CeMgBiSb (P4/nmm)

This crystal was built from LaAgBiSb (P4/nmm; itself made from LaAuSb2 by substitution) by replacing Ag by Mg, then replacing La by Ce.

Method
Structure relaxed by PBE in our DFT code. Also run on that structure: r2SCAN+rVV10 (VASP). Relaxed separately: the machine-learned potential PET-OMat-S.

Computing times, on virtual CPUs of a shared Intel Xeon (Granite Rapids) server
Method | k-points | One run
PBE (our DFT code) | 9×9×4 | 1.9 min on 4 CPUs
r2SCAN+rVV10 (VASP) | 9×9×4 | not given
PET-OMat-S | n/a | under 1 s on 1 CPU
One run is the wall time to compute the 8-atom cell from scratch, at fixed geometry with those k-points, plus any analysis of its bands, orbitals and charges, which differs between methods.

The density of states is a broadened average over interpolated bands, and can be 20% or more from the value at the Fermi level itself. Bulk CeMgBiSb was computed with parallel spins. At its relaxed geometry under PBE, the lower of two antiparallel starts ends about 25 meV per magnetic atom higher, and no other order was tried.

Structure
The crystal is tetragonal, P4/nmm (No. 129, origin choice 1), with a = 4.537 Å, c = 11.025 Å. Its sites are Mg 2a (0, 0, 0); Sb 2c (1/2, 0, 0.1766); Ce 2c (0, 1/2, 0.2703); Bi 2b (0, 0, 1/2).

Properties
Property | PBE | PET-OMat-S | r2SCAN+rVV10
Formation energy (eV/atom) | −0.585 | −0.562 | n/a
Spin moment per atom (μB) | 0.36 | n/a | 0.40
Volume per atom (Å³) | 28.36 | 28.32 | n/a
Bulk modulus (GPa) | n/a | 48 | n/a
Density of states at E_F (states/eV per atom) | 1.91 | n/a | 1.32

It has no band gap in PBE, and the states at the Fermi level are mainly Ce f.

Stability
At 0 K, PET-OMat-S finds no imaginary vibration in a supercell of 32 atoms.